Relaxed structures: GaAl5P5As

In GaAl5P5As, every As atom was replaced by N or Sb. Each began in the structure of GaAl5P5As, and the atoms and the lattice relaxed within its symmetry.

GaAl5P5Sb (Cm), held on the lattice of GaAl5P5As, relaxed in PBE (VASP):
{"group": "Cm", "cell": {"a": 17.075, "b": 3.921, "c": 7.841, "beta": 103.26}, "sites": [["Al", "2a", 0.0031, 0, 0.9962], ["Al", "2a", 0.1509, 0.5, 0.3261], ["Al", "2a", 0.1685, 0.5, 0.8325], ["Al", "2a", 0.3392, 0, 0.689], ["Al", "2a", 0.497, 0.5, 0.5029], ["Ga", "2a", 0.3406, 0, 0.1537], ["P", "2a", 0.0781, 0.5, 0.548], ["P", "2a", 0.082, 0.5, 0.031], ["P", "2a", 0.25, 0, 0.8752], ["P", "2a", 0.418, 0.5, 0.7152], ["P", "2a", 0.4225, 0.5, 0.2045], ["Sb", "2a", 0.2502, 0, 0.3758]]}
